Relaxed structures: In2AlGaN4

In In2AlGaN4, every N atom was replaced by P, As or Sb. Each began in the structure of In2AlGaN4, and the atoms and the lattice relaxed within its symmetry.

In2AlGaAs4 (P3m1), relaxed in PBEsol (VASP):
{"group": "P3m1", "cell": {"a": 4.146, "c": 13.68}, "sites": [["Al", "1b", "1/3", "2/3", 0.4994], ["As", "1b", "1/3", "2/3", 0.3197], ["As", "1b", "1/3", "2/3", 0.8191], ["As", "1c", "2/3", "1/3", 0.0545], ["As", "1c", "2/3", "1/3", 0.5542], ["Ga", "1b", "1/3", "2/3", 0.9988], ["In", "1c", "2/3", "1/3", 0.2473], ["In", "1c", "2/3", "1/3", 0.7471]]}
